Relaxed structures: LiNiSi2

In LiNiSi2, every Ni atom was replaced by Fe, Cu or Pd. Each began in the structure of LiNiSi2, and the atoms and the lattice relaxed within its symmetry.

LiPdSi2 (Cmcm), held on the lattice of LiNiSi2, relaxed in PBE (GPAW):
{"group": "Cmcm", "cell": {"a": 3.36, "b": 17.787, "c": 3.819}, "sites": [["Li", "4c", 0, 0.0982, 0.25], ["Pd", "4c", 0, 0.3377, 0.25], ["Si", "4c", 0, 0.259, 0.75], ["Si", "4c", 0, 0.4661, 0.25]]}
